Relaxed structures: WGeSi

Films of WGeSi with (010) faces were cut to different thicknesses. Each has the bulk's composition, and bare surfaces. Indices refer to the conventional cell of the ordered crystal (Cmcm). On the tetragonal axes of the simpler crystal in which Si and Ge aren't told apart, (010) is of the type {001}. The in-plane lattice was held at the bulk's, and all atoms relaxed.

The (010) surface of WGeSi (Cmcm), 4.0 Å film, relaxed in PBE (VASP):
6
Lattice="4.6457 0 0 0 4.655 0 0 0 15.6606" pbc="T T F"
Ge 3.484 2.328 6.128
Si 1.161 0 6.862
W 3.484 0 7.622
W 1.161 2.328 8.039
Si 3.484 2.328 8.798
Ge 1.161 0 9.533

The (010) surface of WGeSi (Cmcm), 8.1 Å film, relaxed in PBE (VASP):
12
Lattice="4.6457 0 0 0 4.655 0 0 0 19.6959" pbc="T T F"
Ge 3.484 2.328 6.252
Si 1.161 0 6.736
W 3.484 0 7.821
W 1.161 2.328 7.919
Si 3.484 2.328 9.083
Ge 1.161 0 9.228
Ge 3.484 0 10.468
Si 1.161 2.328 10.613
W 3.484 2.328 11.777
W 1.161 0 11.875
Si 3.484 0 12.96
Ge 1.161 2.328 13.444

The (010) surface of WGeSi (Cmcm), 16.1 Å film, relaxed in PBE (VASP):
24
Lattice="4.6457 0 0 0 4.655 0 0 0 27.7663" pbc="T T F"
Ge 3.484 2.328 6.207
Si 1.161 0 6.721
W 3.484 0 7.792
W 1.161 2.328 7.903
Si 3.484 2.328 9.042
Ge 1.161 0 9.207
Ge 3.484 0 10.515
Si 1.161 2.328 10.521
W 3.484 2.328 11.81
W 1.161 0 11.908
Si 3.484 0 13.172
Ge 1.161 2.328 13.195
Si 1.161 0 14.594
Ge 3.484 2.328 14.571
W 3.484 0 15.858
W 1.161 2.328 15.957
Si 3.484 2.328 17.245
Ge 1.161 0 17.251
Ge 3.484 0 18.56
Si 1.161 2.328 18.724
W 3.484 2.328 19.864
W 1.161 0 19.974
Si 3.484 0 21.046
Ge 1.161 2.328 21.559
